Relaxed structures: Li2Si2O5

The amount of Cd in Li2Si2O5 was varied, by putting it in place of one Li atom in cells of 36 and 18 atoms. In each cell the atoms and the lattice relaxed.

Li2Si2O5 (Ccc2), relaxed in PBEsol (VASP):
{"group": "Ccc2", "cell": {"a": 5.833, "b": 14.691, "c": 4.793}, "sites": [["Li", "8d", 0.1523, 0.0574, 0.5956], ["O", "4c", 0.25, 0.25, 0.0353], ["O", "8d", 0.0947, 0.3628, 0.4305], ["O", "8d", 0.1681, 0.071, 0.9988], ["Si", "8d", 0.156, 0.3522, 0.0938]]}

Cd substituting for Li in Li2Si2O5 (Ccc2), 12.5% Cd, spin-polarized, relaxed in PBEsol (VASP):
36
Lattice="5.8792 -0.039 4.8745 -5.8737 0.0862 4.8676 3.0162 -7.4618 -0.0344" pbc="T T T"
Li 0.956 -0.899 1.95
Li 2.162 -6.593 1.983
O 4.109 -6.525 2.346
O -0.921 -1.12 2.417
O 0.602 -5.202 2.714
O 2.448 -2.006 2.821
Li 4.001 -6.624 4.281
Si 1.009 -5.163 4.318
Li -0.844 -0.842 4.318
Li -1.963 -6.527 4.415
Si 6.805 -5.144 4.439
Si 2.063 -2.165 4.428
O 2.093 -6.335 4.5
Si -3.819 -2.069 4.459
Li 5.006 -0.953 4.454
O 1.55 -3.683 4.699
O 7.818 -6.355 4.759
O -4.319 -3.572 4.84
O 1.015 -1.046 4.876
O -4.872 -0.95 4.88
O -0.404 -5.358 5.183
O 5.353 -5.374 5.23
O 3.489 -2.012 5.271
O -2.365 -1.841 5.258
Cd 1.921 -6.668 6.835
Si -0.892 -5.179 6.774
Si 5.008 -5.228 6.839
Si -2.032 -2.258 6.837
Li 1.004 -0.943 6.848
O -1.843 -3.864 6.86
Si 3.862 -2.239 6.873
O 4.286 -3.795 7.108
O 4.137 -6.476 7.344
O -0.777 -1.457 7.429
O 0.429 -4.879 7.732
O 2.443 -2.012 7.718

Cd substituting for Li in Li2Si2O5 (Ccc2), 25% Cd, relaxed in PBEsol (VASP):
18
Lattice="-0.0147 -0.0308 -4.9333 -5.9552 0.0967 -0.0177 -3.1001 7.4508 0.0383" pbc="T T T"
O -8.046 6.45 -4.891
O -3.52 2.104 -4.529
O -5.534 5.593 -4.447
Cd -1.022 0.858 -2.941
Si -3.969 2.279 -2.936
O -5.017 3.531 -2.859
Si -5.179 5.15 -2.879
Li -8.037 6.516 -2.906
O -4.677 0.931 -2.432
O -3.911 5.969 -2.347
O -2.678 2.704 -2.011
O -6.54 5.5 -1.979
Li -4.972 0.9 -0.523
O -1.1 1.113 -0.491
Si -2.12 2.384 -0.488
Li -3.949 6.489 -0.481
Si -6.937 5.39 -0.37
O -7.384 3.865 -0.005
